Relaxed structures: Ge3C

Films of Ge3C with (100) faces were cut to different thicknesses. Each has the bulk's composition, and bare surfaces. The in-plane lattice was held at the bulk's, and all atoms relaxed.

The (100) surface of Ge3C (P-4m2), 5.4 Å film, relaxed in PBEsol (GPAW):
12
Lattice="3.6207 0 0 0 10.2925 0 0 0 16.6224" pbc="T T F"
Ge 0 3.887 5.902
Ge 1.81 8.126 6.402
Ge 1.81 2.488 6.867
C 0 8.97 6.927
Ge 0 0.05 8.311
C 1.81 1.141 8.311
Ge 0 4.594 8.311
Ge 1.81 6.492 8.311
C 0 8.97 9.696
Ge 1.81 2.488 9.755
Ge 1.81 8.126 10.22
Ge 0 3.887 10.72

The (100) surface of Ge3C (P-4m2), 9.1 Å film, relaxed in PBEsol (GPAW):
20
Lattice="3.6207 0 0 0 10.2925 0 0 0 20.2447" pbc="T T F"
Ge 0 3.541 5.803
Ge 1.81 8.386 6.396
Ge 1.81 2.403 7.023
C 0 9.082 6.963
Ge 0 4.906 7.939
Ge 1.81 6.565 8.037
Ge 0 0.014 8.449
C 1.81 1.094 8.485
Ge 1.81 2.219 10.122
Ge 0 3.85 10.122
Ge 1.81 8.036 10.122
C 0 9.155 10.122
Ge 0 0.014 11.796
C 1.81 1.094 11.76
Ge 1.81 6.565 12.208
Ge 0 4.906 12.305
Ge 1.81 2.403 13.222
C 0 9.082 13.282
Ge 1.81 8.386 13.849
Ge 0 3.541 14.442

The (100) surface of Ge3C (P-4m2), 12.7 Å film, relaxed in PBEsol (GPAW):
28
Lattice="3.6207 0 0 0 10.2925 0 0 0 23.8671" pbc="T T F"
Ge 0 3.323 5.717
Ge 1.81 8.509 6.864
C 0 9.36 6.935
Ge 1.81 2.45 7.129
Ge 0 4.696 7.85
Ge 1.81 6.382 8.023
Ge 0 0.136 8.544
C 1.81 1.145 8.62
Ge 1.81 8.143 9.955
Ge 0 3.723 10.084
C 0 9.212 10.157
Ge 1.81 2.147 10.332
C 1.81 0.957 11.934
Ge 0 5.23 11.934
Ge 1.81 6.743 11.934
Ge 0 10.174 11.934
Ge 1.81 2.147 13.535
C 0 9.212 13.71
Ge 0 3.723 13.783
Ge 1.81 8.143 13.912
C 1.81 1.145 15.247
Ge 0 0.136 15.323
Ge 1.81 6.382 15.844
Ge 0 4.696 16.017
Ge 1.81 2.45 16.738
C 0 9.36 16.932
Ge 1.81 8.509 17.003
Ge 0 3.323 18.15

The (100) surface of Ge3C (P-4m2), 16.3 Å film, relaxed in PBEsol (GPAW):
36
Lattice="3.6207 0 0 0 10.2925 0 0 0 27.4894" pbc="T T F"
Ge 0 3.226 5.72
Ge 1.81 8.544 6.919
C 0 9.398 6.996
Ge 1.81 2.423 7.178
Ge 0 4.677 7.797
Ge 1.81 6.377 7.995
Ge 0 0.155 8.616
C 1.81 1.149 8.705
Ge 1.81 8.17 9.945
Ge 0 3.717 10.031
C 0 9.233 10.232
Ge 1.81 2.178 10.409
Ge 0 5.18 11.884
Ge 1.81 6.695 11.855
C 1.81 1.008 12.043
Ge 0 10.236 12.001
Ge 1.81 2.092 13.745
Ge 0 3.666 13.745
Ge 1.81 8.167 13.745
C 0 9.216 13.745
C 1.81 1.008 15.446
Ge 0 10.236 15.489
Ge 0 5.18 15.606
Ge 1.81 6.695 15.635
Ge 1.81 2.178 17.08
C 0 9.233 17.257
Ge 0 3.717 17.458
Ge 1.81 8.17 17.544
C 1.81 1.149 18.784
Ge 0 0.155 18.873
Ge 1.81 6.377 19.495
Ge 0 4.677 19.693
Ge 1.81 2.423 20.312
C 0 9.398 20.493
Ge 1.81 8.544 20.57
Ge 0 3.226 21.769
